Relaxed structures: PtPdNi3

In PtPdNi3, every Ni atom was replaced by Fe, Co or Cu. Each began in the structure of PtPdNi3, and the atoms and the lattice relaxed within its symmetry.

PtPdCo3 (Imm2), spin-polarized, relaxed in PBEsol:
{"group": "Imm2", "cell": {"a": 2.628, "b": 3.527, "c": 13.372}, "sites": [["Co", "2a", 0, 0, 0.3991], ["Co", "2a", 0, 0, 0.8138], ["Co", "2a", 0, 0, 0.9879], ["Pd", "2a", 0, 0, 0.2099], ["Pt", "2a", 0, 0, 0.5894]]}

PtPdCu3 (Imm2), held on the lattice of PtPdNi3, relaxed in PBEsol:
{"group": "Imm2", "cell": {"a": 2.636, "b": 3.556, "c": 13.171}, "sites": [["Cu", "2a", 0, 0, 0.3996], ["Cu", "2a", 0, 0, 0.807], ["Cu", "2a", 0, 0, 0.9927], ["Pd", "2a", 0, 0, 0.2087], ["Pt", "2a", 0, 0, 0.592]]}
